Relaxed structures: WN

In WN, one W atom in 16 (site 1 of 2) was replaced by Mn or Sn. All runs used one cell of 32 atoms, in which the atoms and the lattice relaxed.

Mn substituting for W (site 1 of 2) in WN (P63/mmc), 1 in 16, spin-polarized, relaxed in PBEsol (VASP):
{"group": "P-6m2", "cell": {"a": 5.655, "c": 11.492}, "sites": [["Mn", "1a", 0, 0, 0], ["N", "2h", "1/3", "2/3", 0.3796], ["N", "2i", "2/3", "1/3", 0.1181], ["N", "6n", 0.1679, 0.3357, 0.1226], ["N", "6n", 0.3335, 0.1667, 0.3809], ["W", "1b", 0, 0, 0.5], ["W", "2g", 0, 0, 0.2434], ["W", "3j", 0.0012, 0.5006, 0], ["W", "3k", 0.5003, 0.0007, 0.5], ["W", "6n", 0.5003, 0.0006, 0.2489]]}

Sn substituting for W (site 1 of 2) in WN (P63/mmc), 1 in 16, relaxed in PBEsol (VASP):
{"group": "P-6m2", "cell": {"a": 5.69, "c": 11.593}, "sites": [["N", "2h", "1/3", "2/3", 0.3789], ["N", "2i", "2/3", "1/3", 0.1179], ["N", "6n", 0.171, 0.3419, 0.1299], ["N", "6n", 0.3341, 0.167, 0.3824], ["Sn", "1a", 0, 0, 0], ["W", "1b", 0, 0, 0.5], ["W", "2g", 0, 0, 0.2519], ["W", "3j", 0.5009, 0.0018, 0], ["W", "3k", 0.0017, 0.5008, 0.5], ["W", "6n", 0.5021, 0.0043, 0.2513]]}
